Relaxed structures: Ga3AlAs4

In strained Ga3AlAs4, one Ga atom in 12 (site 2 of 2) was replaced by Si, Fe or Hg. All runs used one cell of 32 atoms, in which the atoms and the lattice normal to the strained plane relaxed.

Ga3AlAs4 (P-4m2), under +1% of biaxial strain in the (001) plane, relaxed in PBEsol:
{"group": "P-4m2", "cell": {"a": 4.066, "c": 11.148}, "sites": [["Al", "1b", 0.5, 0.5, 0], ["As", "2g", 0, 0.5, 0.1249], ["As", "2g", 0, 0.5, 0.6248], ["Ga", "1c", 0.5, 0.5, 0.5], ["Ga", "2e", 0, 0, 0.2503]]}

Si substituting for Ga (site 2 of 2) in Ga3AlAs4 (P-4m2), under +1% of biaxial strain in the (001) plane, 1 in 12, relaxed in PBEsol:
{"group": "I-4m2", "cell": {"a": 8.132, "c": 22.227}, "sites": [["Al", "2a", 0, 0, 0], ["Al", "2b", 0, 0, 0.5], ["Al", "4f", 0, 0.5, 0.5028], ["As", "8i", 0, 0.2464, 0.9357], ["As", "8i", 0, 0.2501, 0.6874], ["As", "8i", 0, 0.2521, 0.4388], ["As", "8i", 0, 0.2548, 0.1895], ["Ga", "2d", 0, 0.5, 0.75], ["Ga", "4e", 0, 0, 0.2514], ["Ga", "16j", 0.2463, 0.2499, 0.3747], ["Si", "2c", 0, 0.5, 0.25]]}

Fe substituting for Ga (site 2 of 2) in Ga3AlAs4 (P-4m2), under +1% of biaxial strain in the (001) plane, 1 in 12, spin-polarized, relaxed in PBEsol:
{"group": "I-4m2", "cell": {"a": 8.132, "c": 22.241}, "sites": [["Al", "2a", 0, 0, 0], ["Al", "2b", 0, 0, 0.5], ["Al", "4f", 0, 0.5, 0.5005], ["As", "8i", 0, 0.2492, 0.937], ["As", "8i", 0, 0.2493, 0.6878], ["As", "8i", 0, 0.2504, 0.4377], ["As", "8i", 0, 0.2598, 0.1898], ["Fe", "2c", 0, 0.5, 0.25], ["Ga", "2d", 0, 0.5, 0.75], ["Ga", "4e", 0, 0, 0.249], ["Ga", "16j", 0.2486, 0.2509, 0.1256]]}

Hg substituting for Ga (site 2 of 2) in Ga3AlAs4 (P-4m2), under +1% of biaxial strain in the (001) plane, 1 in 12, spin-polarized, relaxed in PBEsol:
{"group": "I-4m2", "cell": {"a": 8.132, "c": 22.555}, "sites": [["Al", "2a", 0, 0, 0], ["Al", "2b", 0, 0, 0.5], ["Al", "4f", 0, 0.5, 0.0033], ["As", "8i", 0, 0.2399, 0.1837], ["As", "8i", 0, 0.2477, 0.4363], ["As", "8i", 0, 0.2505, 0.6878], ["As", "8i", 0, 0.2542, 0.94], ["Ga", "2d", 0, 0.5, 0.75], ["Ga", "4e", 0, 0, 0.2498], ["Ga", "16j", 0.2461, 0.2521, 0.8758], ["Hg", "2c", 0, 0.5, 0.25]]}
